Relaxed structures: SrCa2ZnN

In SrCa2ZnN, one Sr atom in 6 was replaced by Na, K or Ba. All runs used one cell of 30 atoms, in which the atoms and the lattice relaxed.

SrCa2ZnN (Pmmm), relaxed in r2SCAN:
{"group": "Pmmm", "cell": {"a": 4.86, "b": 4.868, "c": 5.269}, "sites": [["Ca", "1d", 0.5, 0, 0.5], ["Ca", "1g", 0, 0.5, 0.5], ["N", "1c", 0, 0, 0.5], ["Sr", "1a", 0, 0, 0], ["Zn", "1f", 0.5, 0.5, 0]]}

SrCa2ZnN (started in Pmmm), relaxed in PBEsol:
{"group": "P2/m", "cell": {"a": 4.813, "b": 4.82, "c": 5.217, "beta": 90.01}, "sites": [["Ca", "1f", 0, 0.5, 0.5], ["Ca", "1g", 0.5, 0, 0.5], ["N", "1c", 0, 0, 0.5], ["Sr", "1a", 0, 0, 0], ["Zn", "1e", 0.5, 0.5, 0]]}

SrCa2ZnN (Pmmm), relaxed in r2SCAN+D3(BJ):
{"group": "Pmmm", "cell": {"a": 4.832, "b": 4.84, "c": 5.232}, "sites": [["Ca", "1d", 0.5, 0, 0.5], ["Ca", "1g", 0, 0.5, 0.5], ["N", "1c", 0, 0, 0.5], ["Sr", "1a", 0, 0, 0], ["Zn", "1f", 0.5, 0.5, 0]]}

SrCa2ZnN (Pmmm), relaxed in HSE06:
{"group": "Pmmm", "cell": {"a": 4.885, "b": 4.895, "c": 5.289}, "sites": [["Ca", "1d", 0.5, 0, 0.5], ["Ca", "1g", 0, 0.5, 0.5], ["N", "1c", 0, 0, 0.5], ["Sr", "1a", 0, 0, 0], ["Zn", "1f", 0.5, 0.5, 0]]}

Na substituting for Sr in SrCa2ZnN (Pmmm), 1 in 6, relaxed in r2SCAN:
{"group": "C2/m", "cell": {"a": 14.27, "b": 9.704, "c": 11.544, "beta": 112.46}, "sites": [["Ca", "4f", 0.25, 0.25, 0.5], ["Ca", "4i", 0.0841, 0.5, 0.3324], ["Ca", "4i", 0.0854, 0, 0.3227], ["Ca", "4i", 0.2453, 0, 0.0031], ["Ca", "8j", 0.0811, 0.2462, 0.8401], ["N", "4i", 0.0828, 0.5, 0.8346], ["N", "4i", 0.0855, 0, 0.8276], ["N", "4i", 0.2497, 0.5, 0.5024], ["Na", "2a", 0, 0, 0], ["Sr", "2b", 0, 0.5, 0], ["Sr", "4i", 0.1622, 0.5, 0.6651], ["Sr", "4i", 0.1636, 0, 0.6641], ["Zn", "4h", 0, 0.2523, 0.5], ["Zn", "8j", 0.1678, 0.2503, 0.1664]]}

Na substituting for Sr in SrCa2ZnN (Pmmm), 1 in 6, relaxed in PBEsol:
{"group": "C2/m", "cell": {"a": 14.131, "b": 9.615, "c": 11.432, "beta": 112.45}, "sites": [["Ca", "4f", 0.25, 0.25, 0.5], ["Ca", "4i", 0.0845, 0.5, 0.332], ["Ca", "4i", 0.0857, 0, 0.3225], ["Ca", "4i", 0.2454, 0, 0.0031], ["Ca", "8j", 0.0811, 0.2465, 0.8398], ["N", "4i", 0.0827, 0.5, 0.8346], ["N", "4i", 0.0856, 0, 0.8273], ["N", "4i", 0.2497, 0.5, 0.5026], ["Na", "2a", 0, 0, 0], ["Sr", "2b", 0, 0.5, 0], ["Sr", "4i", 0.1616, 0.5, 0.6645], ["Sr", "4i", 0.1629, 0, 0.6634], ["Zn", "4h", 0, 0.2521, 0.5], ["Zn", "8j", 0.1689, 0.2512, 0.1671]]}

Na substituting for Sr in SrCa2ZnN (Pmmm), 1 in 6, relaxed in r2SCAN+D3(BJ):
{"group": "C2/m", "cell": {"a": 14.168, "b": 9.649, "c": 11.456, "beta": 112.34}, "sites": [["Ca", "4f", 0.25, 0.25, 0.5], ["Ca", "4i", 0.0843, 0.5, 0.3322], ["Ca", "4i", 0.0858, 0, 0.3222], ["Ca", "4i", 0.2451, 0, 0.0037], ["Ca", "8j", 0.0808, 0.2463, 0.8405], ["N", "4i", 0.0828, 0.5, 0.8346], ["N", "4i", 0.0851, 0, 0.8285], ["N", "4i", 0.2498, 0.5, 0.5023], ["Na", "2a", 0, 0, 0], ["Sr", "2b", 0, 0.5, 0], ["Sr", "4i", 0.1618, 0.5, 0.6647], ["Sr", "4i", 0.1632, 0, 0.6641], ["Zn", "4h", 0, 0.252, 0.5], ["Zn", "8j", 0.1682, 0.2504, 0.1665]]}

Na substituting for Sr in SrCa2ZnN (Pmmm), 1 in 6, relaxed in HSE06:
{"group": "C2/m", "cell": {"a": 14.352, "b": 9.747, "c": 11.617, "beta": 112.59}, "sites": [["Ca", "4f", 0.25, 0.25, 0.5], ["Ca", "4i", 0.0836, 0.5, 0.3327], ["Ca", "4i", 0.0843, 0, 0.3242], ["Ca", "4i", 0.2459, 0, 0.0017], ["Ca", "8j", 0.0816, 0.2458, 0.8391], ["N", "4i", 0.0829, 0.5, 0.8344], ["N", "4i", 0.0866, 0, 0.8257], ["N", "4i", 0.2496, 0.5, 0.5028], ["Na", "2a", 0, 0, 0], ["Sr", "2b", 0, 0.5, 0], ["Sr", "4i", 0.1632, 0.5, 0.6658], ["Sr", "4i", 0.1647, 0, 0.6642], ["Zn", "4h", 0, 0.2523, 0.5], ["Zn", "8j", 0.1671, 0.25, 0.1659]]}

K substituting for Sr in SrCa2ZnN (Pmmm), 1 in 6, relaxed in r2SCAN:
{"group": "C2/m", "cell": {"a": 14.414, "b": 9.71, "c": 11.713, "beta": 113.31}, "sites": [["Ca", "4f", 0.25, 0.25, 0.5], ["Ca", "4i", 0.0823, 0, 0.3296], ["Ca", "4i", 0.083, 0.5, 0.3333], ["Ca", "4i", 0.2495, 0, 0.9968], ["Ca", "8j", 0.0847, 0.248, 0.8329], ["K", "2a", 0, 0, 0], ["N", "4i", 0.0837, 0.5, 0.8338], ["N", "4i", 0.0892, 0, 0.8209], ["N", "4i", 0.2498, 0.5, 0.5033], ["Sr", "2b", 0, 0.5, 0], ["Sr", "4i", 0.165, 0, 0.661], ["Sr", "4i", 0.1661, 0.5, 0.6665], ["Zn", "4h", 0, 0.2542, 0.5], ["Zn", "8j", 0.1702, 0.2574, 0.1702]]}

K substituting for Sr in SrCa2ZnN (Pmmm), 1 in 6, relaxed in PBEsol:
{"group": "C2/m", "cell": {"a": 14.274, "b": 9.615, "c": 11.601, "beta": 113.31}, "sites": [["Ca", "4f", 0.25, 0.25, 0.5], ["Ca", "4i", 0.0826, 0, 0.3293], ["Ca", "4i", 0.0832, 0.5, 0.3333], ["Ca", "4i", 0.2495, 0, 0.9966], ["Ca", "8j", 0.0846, 0.248, 0.833], ["K", "2a", 0, 0, 0], ["N", "4i", 0.0836, 0.5, 0.8339], ["N", "4i", 0.0894, 0, 0.8205], ["N", "4i", 0.2497, 0.5, 0.5037], ["Sr", "2b", 0, 0.5, 0], ["Sr", "4i", 0.1644, 0, 0.6603], ["Sr", "4i", 0.1658, 0.5, 0.6665], ["Zn", "4h", 0, 0.2542, 0.5], ["Zn", "8j", 0.1708, 0.2578, 0.1704]]}

K substituting for Sr in SrCa2ZnN (Pmmm), 1 in 6, relaxed in r2SCAN+D3(BJ):
{"group": "C2/m", "cell": {"a": 14.314, "b": 9.653, "c": 11.625, "beta": 113.21}, "sites": [["Ca", "4f", 0.25, 0.25, 0.5], ["Ca", "4i", 0.0827, 0, 0.329], ["Ca", "4i", 0.0832, 0.5, 0.3333], ["Ca", "4i", 0.2492, 0, 0.9972], ["Ca", "8j", 0.0844, 0.248, 0.8334], ["K", "2a", 0, 0, 0], ["N", "4i", 0.0836, 0.5, 0.8338], ["N", "4i", 0.089, 0, 0.8213], ["N", "4i", 0.2498, 0.5, 0.5034], ["Sr", "2b", 0, 0.5, 0], ["Sr", "4i", 0.1647, 0, 0.6608], ["Sr", "4i", 0.1658, 0.5, 0.6665], ["Zn", "4h", 0, 0.254, 0.5], ["Zn", "8j", 0.1702, 0.2571, 0.17]]}

K substituting for Sr in SrCa2ZnN (Pmmm), 1 in 6, relaxed in HSE06:
{"group": "C2/m", "cell": {"a": 14.493, "b": 9.756, "c": 11.78, "beta": 113.42}, "sites": [["Ca", "4f", 0.25, 0.25, 0.5], ["Ca", "4i", 0.0816, 0, 0.3307], ["Ca", "4i", 0.0826, 0.5, 0.3333], ["Ca", "4i", 0.2497, 0, 0.9965], ["Ca", "8j", 0.0851, 0.2479, 0.8323], ["K", "2a", 0, 0, 0], ["N", "4i", 0.084, 0.5, 0.8336], ["N", "4i", 0.0899, 0, 0.8198], ["N", "4i", 0.2499, 0.5, 0.5033], ["Sr", "2b", 0, 0.5, 0], ["Sr", "4i", 0.1658, 0, 0.6616], ["Sr", "4i", 0.1669, 0.5, 0.6667], ["Zn", "4h", 0, 0.2545, 0.5], ["Zn", "8j", 0.1694, 0.2574, 0.1699]]}

Ba substituting for Sr in SrCa2ZnN (Pmmm), 1 in 6, relaxed in r2SCAN:
{"group": "C2/m", "cell": {"a": 14.438, "b": 9.731, "c": 11.735, "beta": 113.3}, "sites": [["Ba", "2a", 0, 0, 0], ["Ca", "4f", 0.25, 0.25, 0.5], ["Ca", "4i", 0.0813, 0, 0.3371], ["Ca", "4i", 0.0825, 0.5, 0.3338], ["Ca", "4i", 0.2474, 0.5, 0.0039], ["Ca", "8j", 0.0858, 0.2508, 0.8291], ["N", "4i", 0.0843, 0.5, 0.8327], ["N", "4i", 0.0869, 0, 0.8267], ["N", "4i", 0.25, 0, 0.4992], ["Sr", "2b", 0, 0.5, 0], ["Sr", "4i", 0.1682, 0, 0.6649], ["Sr", "4i", 0.1698, 0.5, 0.668], ["Zn", "4h", 0, 0.2519, 0.5], ["Zn", "8j", 0.1673, 0.2547, 0.1701]]}

Ba substituting for Sr in SrCa2ZnN (Pmmm), 1 in 6, relaxed in PBEsol:
{"group": "C2/m", "cell": {"a": 14.295, "b": 9.627, "c": 11.62, "beta": 113.32}, "sites": [["Ba", "2a", 0, 0, 0], ["Ca", "4f", 0.25, 0.25, 0.5], ["Ca", "4i", 0.0812, 0, 0.3369], ["Ca", "4i", 0.0822, 0.5, 0.3343], ["Ca", "4i", 0.2477, 0.5, 0.0037], ["Ca", "8j", 0.0856, 0.2506, 0.8295], ["N", "4i", 0.0842, 0.5, 0.8328], ["N", "4i", 0.087, 0, 0.8264], ["N", "4i", 0.2499, 0.5, 0.5011], ["Sr", "2b", 0, 0.5, 0], ["Sr", "4i", 0.1684, 0, 0.665], ["Sr", "4i", 0.1702, 0.5, 0.6686], ["Zn", "4h", 0, 0.2521, 0.5], ["Zn", "8j", 0.1667, 0.2537, 0.1693]]}

Ba substituting for Sr in SrCa2ZnN (Pmmm), 1 in 6, relaxed in r2SCAN+D3(BJ):
{"group": "C2/m", "cell": {"a": 14.344, "b": 9.672, "c": 11.654, "beta": 113.23}, "sites": [["Ba", "2a", 0, 0, 0], ["Ca", "4f", 0.25, 0.25, 0.5], ["Ca", "4i", 0.0813, 0, 0.337], ["Ca", "4i", 0.0824, 0.5, 0.334], ["Ca", "4i", 0.2475, 0.5, 0.0039], ["Ca", "8j", 0.0857, 0.2508, 0.8292], ["N", "4i", 0.0842, 0.5, 0.8328], ["N", "4i", 0.0869, 0, 0.8267], ["N", "4i", 0.25, 0.5, 0.5009], ["Sr", "2b", 0, 0.5, 0], ["Sr", "4i", 0.1681, 0, 0.6647], ["Sr", "4i", 0.1698, 0.5, 0.6681], ["Zn", "4h", 0, 0.252, 0.5], ["Zn", "8j", 0.1672, 0.2546, 0.17]]}

Ba substituting for Sr in SrCa2ZnN (Pmmm), 1 in 6, relaxed in HSE06:
{"group": "C2/m", "cell": {"a": 14.503, "b": 9.781, "c": 11.782, "beta": 113.27}, "sites": [["Ba", "2a", 0, 0, 0], ["Ca", "4f", 0.25, 0.25, 0.5], ["Ca", "4i", 0.0814, 0, 0.3371], ["Ca", "4i", 0.0823, 0.5, 0.3337], ["Ca", "4i", 0.2475, 0.5, 0.0033], ["Ca", "8j", 0.0857, 0.251, 0.8293], ["N", "4i", 0.0844, 0.5, 0.8325], ["N", "4i", 0.0869, 0, 0.8269], ["N", "4i", 0.2499, 0, 0.4995], ["Sr", "2b", 0, 0.5, 0], ["Sr", "4i", 0.1686, 0, 0.6657], ["Sr", "4i", 0.1702, 0.5, 0.6681], ["Zn", "4h", 0, 0.2522, 0.5], ["Zn", "8j", 0.1666, 0.2542, 0.17]]}
